Relaxed structures: InAgSe

In InAgSe at 15 GPa, every In atom was replaced by Na, Au or Tl. Each began in the structure of InAgSe, and the atoms and the lattice relaxed at 15 GPa within its symmetry.

InAgSe (P4/mmm), at 15 GPa, relaxed in PBEsol (ABINIT):
{"group": "P4/mmm", "cell": {"a": 3.5, "c": 5.29}, "sites": [["Ag", "1b", 0, 0, 0.5], ["In", "1c", 0.5, 0.5, 0], ["Se", "1d", 0.5, 0.5, 0.5]]}

NaAgSe (Pmmm), at 15 GPa, relaxed in PBEsol (ABINIT):
{"group": "Pmmm", "cell": {"a": 3.567, "b": 3.571, "c": 4.947}, "sites": [["Ag", "1g", 0, 0.5, 0.5], ["Na", "1b", 0.5, 0, 0], ["Se", "1d", 0.5, 0, 0.5]]}

AuAgSe (Pmmm), at 15 GPa, relaxed in PBEsol (ABINIT):
{"group": "Pmmm", "cell": {"a": 3.525, "b": 3.531, "c": 4.804}, "sites": [["Ag", "1d", 0.5, 0, 0.5], ["Au", "1e", 0, 0.5, 0], ["Se", "1g", 0, 0.5, 0.5]]}

TlAgSe (P4/mmm), at 15 GPa, relaxed in PBEsol (ABINIT):
{"group": "P4/mmm", "cell": {"a": 3.497, "c": 5.459}, "sites": [["Ag", "1b", 0, 0, 0.5], ["Se", "1d", 0.5, 0.5, 0.5], ["Tl", "1c", 0.5, 0.5, 0]]}
